Relaxed structures: Cd6SeS3Te2

Shear strain was applied to Cd6SeS3Te2 between [100] and [010]. The strain is the decrease of the right angle between them, in hundredths of a radian. Indices refer to the conventional cell of the ordered crystal (C2). On the tetragonal axes of the simpler crystal in which S and Se aren't told apart, [010] is of the type <001> and [100] is of the type <110>. Only the atoms relaxed in the strained cells.

Cd6SeS3Te2 (C2), +1.2% shear strain between [100] and [010], relaxed in HSE06:
12
Lattice="-0.0007 0 6.1695 -6.1696 -0.0371 -0.0002 -3.1397 -9.1946 -0.0001" pbc="T T T"
Cd -6.174 -2.847 0.026
Se -4.677 -7.794 1.538
Te -1.568 -4.582 1.527
S -4.633 -1.438 1.54
Cd -6.263 -6.358 3.145
Cd -3.093 -2.827 3.074
Cd -6.144 -0.085 3.13
S -7.763 -7.835 4.624
Te -4.656 -4.584 4.609
S -1.548 -1.443 4.625
Cd -3.087 -6.336 6.124
Cd -3.114 -0.068 6.139

Cd6SeS3Te2 (C2), +1.2% shear strain between [100] and [010], relaxed in PBEsol:
12
Lattice="-0.0009 0 6.1078 -6.1078 -0.0366 0 -3.1083 -9.0831 0" pbc="T T T"
Cd -6.112 -2.807 0.029
Se -4.631 -7.7 1.523
Te -1.553 -4.528 1.51
S -4.586 -1.418 1.525
Cd -3.061 -2.787 3.041
Cd -6.202 -6.284 3.118
Cd -6.082 -0.086 3.102
S -7.685 -7.743 4.578
Te -4.609 -4.525 4.562
S -1.532 -1.426 4.579
Cd -3.056 -6.263 6.059
Cd -3.083 -0.069 6.077

Cd6SeS3Te2 (C2), +1.2% shear strain between [100] and [010], relaxed in r2SCAN:
12
Lattice="-0.0007 0 6.1729 -6.1733 -0.0369 -0.0002 -3.1416 -9.1498 -0.0001" pbc="T T T"
Cd -6.178 -2.826 0.028
Se -4.681 -7.761 1.539
Te -1.569 -4.561 1.527
S -4.636 -1.426 1.541
Cd -6.267 -6.332 3.148
Cd -3.094 -2.806 3.074
Cd -6.147 -0.086 3.133
S -7.768 -7.801 4.626
Te -4.658 -4.559 4.611
S -1.549 -1.433 4.627
Cd -3.09 -6.311 6.126
Cd -3.116 -0.069 6.142

Cd6SeS3Te2 (C2), +2.4% shear strain between [100] and [010], relaxed in HSE06:
12
Lattice="-0.0007 0 6.1695 -6.1696 -0.0742 -0.0002 -3.1947 -9.2132 -0.0001" pbc="T T T"
Cd -6.181 -2.884 0.034
Se -4.727 -7.822 1.533
Te -1.594 -4.592 1.511
S -4.638 -1.466 1.537
Cd -3.1 -2.846 3.081
Cd -6.144 -0.122 3.138
Cd -6.309 -6.396 3.153
S -7.813 -7.881 4.62
Te -4.684 -4.611 4.592
S -1.553 -1.452 4.622
Cd -3.134 -6.353 6.131
Cd -3.116 -0.087 6.146

Cd6SeS3Te2 (C2), +2.4% shear strain between [100] and [010], relaxed in PBEsol:
12
Lattice="-0.0009 0 6.1078 -6.1078 -0.0733 0 -3.1627 -9.1014 0" pbc="T T T"
Cd -6.117 -2.845 0.037
Se -4.681 -7.727 1.518
Te -1.578 -4.538 1.494
S -4.592 -1.446 1.522
Cd -3.066 -2.804 3.049
Cd -6.25 -6.322 3.125
Cd -6.083 -0.122 3.11
Te -4.637 -4.552 4.542
S -7.736 -7.789 4.575
S -1.537 -1.435 4.576
Cd -3.104 -6.279 6.067
Cd -3.085 -0.089 6.085

Cd6SeS3Te2 (C2), +2.4% shear strain between [100] and [010], relaxed in r2SCAN:
12
Lattice="-0.0007 0 6.1729 -6.1733 -0.0738 -0.0002 -3.1966 -9.1683 -0.0001" pbc="T T T"
Cd -6.183 -2.863 0.035
Se -4.731 -7.789 1.534
Te -1.595 -4.57 1.51
S -4.641 -1.454 1.538
Cd -3.099 -2.824 3.082
Cd -6.148 -0.123 3.141
Cd -6.315 -6.37 3.156
S -7.818 -7.847 4.623
Te -4.686 -4.586 4.592
S -1.553 -1.442 4.625
Cd -3.139 -6.328 6.134
Cd -3.118 -0.088 6.15

Cd6SeS3Te2 (C2), +3.6% shear strain between [100] and [010], relaxed in HSE06:
12
Lattice="-0.0007 0 6.1695 -6.1696 -0.1113 -0.0002 -3.2496 -9.2317 -0.0001" pbc="T T T"
Cd -6.189 -2.921 0.042
Se -4.777 -7.85 1.529
Te -1.62 -4.602 1.497
S -4.644 -1.495 1.534
Cd -3.107 -2.864 3.089
Cd -6.145 -0.158 3.145
Cd -6.355 -6.435 3.161
S -7.863 -7.927 4.616
Te -4.712 -4.639 4.576
S -1.559 -1.461 4.619
Cd -3.18 -6.37 6.139
Cd -3.117 -0.106 6.154

Cd6SeS3Te2 (C2), +3.6% shear strain between [100] and [010], relaxed in PBEsol:
12
Lattice="-0.0009 0 6.1078 -6.1078 -0.1099 0 -3.2171 -9.1198 0" pbc="T T T"
Cd -6.12 -2.881 0.044
Se -4.731 -7.755 1.515
Te -7.711 -4.656 1.475
S -4.596 -1.473 1.521
Cd -6.299 -6.36 3.133
Cd -3.07 -2.824 3.057
Cd -6.085 -0.158 3.118
Te -4.665 -4.58 4.522
S -7.786 -7.834 4.572
S -1.541 -1.444 4.575
Cd -3.153 -6.296 6.075
Cd -3.086 -0.107 6.093

Cd6SeS3Te2 (C2), +3.6% shear strain between [100] and [010], relaxed in r2SCAN:
12
Lattice="-0.0007 0 6.1729 -6.1733 -0.1107 -0.0002 -3.2516 -9.1867 -0.0001" pbc="T T T"
Cd -6.189 -2.9 0.043
Se -4.781 -7.816 1.53
Te -1.621 -4.579 1.493
S -4.646 -1.482 1.536
Cd -3.105 -2.842 3.09
Cd -6.15 -0.159 3.149
Cd -6.363 -6.409 3.163
S -7.869 -7.894 4.62
Te -4.715 -4.614 4.574
S -1.558 -1.451 4.623
Cd -3.186 -6.344 6.142
Cd -3.119 -0.107 6.158
